Relaxed structures: Ga2AsP

One point defect at a time was put into Ga2AsP: Ga-on-P antisite (site 2 of 3); As-on-P antisite (site 3 of 3); P-on-As antisite (site 1 of 3). The perfect cell has 36 atoms. Its lattice was held, and the atoms relaxed.

Ga2AsP (P3m1), relaxed in PBEsol (VASP):
{"group": "P3m1", "cell": {"a": 3.922, "c": 19.224}, "sites": [["As", "1a", 0, 0, 0.62], ["As", "1b", "1/3", "2/3", 0.7915], ["As", "1c", "2/3", "1/3", 0.963], ["Ga", "1a", 0, 0, 0.0075], ["Ga", "1a", 0, 0, 0.4926], ["Ga", "1b", "1/3", "2/3", 0.1691], ["Ga", "1b", "1/3", "2/3", 0.6643], ["Ga", "1c", "2/3", "1/3", 0.3309], ["Ga", "1c", "2/3", "1/3", 0.8359], ["P", "1a", 0, 0, 0.1299], ["P", "1b", "1/3", "2/3", 0.2917], ["P", "1c", "2/3", "1/3", 0.4536]]}

A neutral Ga-on-P antisite (site 2 of 3) in Ga2AsP (P3m1), 36-atom cell, spin-polarized, relaxed in PBEsol (VASP):
{"group": "P31m", "cell": {"a": 6.794, "c": 19.224}, "sites": [["As", "1a", 0, 0, 0.0366], ["As", "2b", "1/3", "2/3", 0.037], ["As", "3c", 0, 0.3352, 0.3802], ["As", "3c", 0, 0.6673, 0.2082], ["Ga", "1a", 0, 0, 0.1636], ["Ga", "1a", 0, 0, 0.5431], ["Ga", "1a", 0, 0, 0.6719], ["Ga", "2b", "1/3", "2/3", 0.1643], ["Ga", "2b", "1/3", "2/3", 0.6682], ["Ga", "3c", 0, 0.3336, 0.9925], ["Ga", "3c", 0, 0.3409, 0.5086], ["Ga", "3c", 0, 0.6662, 0.8311], ["Ga", "3c", 0, 0.6688, 0.3358], ["P", "2b", "1/3", "2/3", 0.5456], ["P", "3c", 0, 0.3325, 0.8701], ["P", "3c", 0, 0.6654, 0.7084]]}

A neutral As-on-P antisite (site 3 of 3) in Ga2AsP (P3m1), 36-atom cell, relaxed in PBEsol (VASP):
{"group": "P31m", "cell": {"a": 6.794, "c": 19.224}, "sites": [["As", "1a", 0, 0, 0.2084], ["As", "1a", 0, 0, 0.708], ["As", "2b", "1/3", "2/3", 0.2085], ["As", "3c", 0, 0.3326, 0.0375], ["As", "3c", 0, 0.6672, 0.3796], ["Ga", "1a", 0, 0, 0.3351], ["Ga", "1a", 0, 0, 0.8342], ["Ga", "2b", "1/3", "2/3", 0.3355], ["Ga", "2b", "1/3", "2/3", 0.8313], ["Ga", "3c", 0, 0.3333, 0.1643], ["Ga", "3c", 0, 0.3422, 0.6678], ["Ga", "3c", 0, 0.6655, 0.9932], ["Ga", "3c", 0, 0.6671, 0.5067], ["P", "2b", "1/3", "2/3", 0.7084], ["P", "3c", 0, 0.3345, 0.5454], ["P", "3c", 0, 0.6655, 0.871]]}

A neutral P-on-As antisite (site 1 of 3) in Ga2AsP (P3m1), 36-atom cell, relaxed in PBEsol (VASP):
{"group": "P31m", "cell": {"a": 6.794, "c": 19.224}, "sites": [["As", "2b", "1/3", "2/3", 0.3798], ["As", "3c", 0, 0.3323, 0.2097], ["As", "3c", 0, 0.6663, 0.0376], ["Ga", "1a", 0, 0, 0.504], ["Ga", "1a", 0, 0, 0.9928], ["Ga", "2b", "1/3", "2/3", 0.5071], ["Ga", "2b", "1/3", "2/3", 0.9926], ["Ga", "3c", 0, 0.3245, 0.3372], ["Ga", "3c", 0, 0.3334, 0.8306], ["Ga", "3c", 0, 0.6663, 0.1649], ["Ga", "3c", 0, 0.6677, 0.6683], ["P", "1a", 0, 0, 0.3801], ["P", "1a", 0, 0, 0.8701], ["P", "2b", "1/3", "2/3", 0.87], ["P", "3c", 0, 0.3339, 0.7077], ["P", "3c", 0, 0.6679, 0.5454]]}
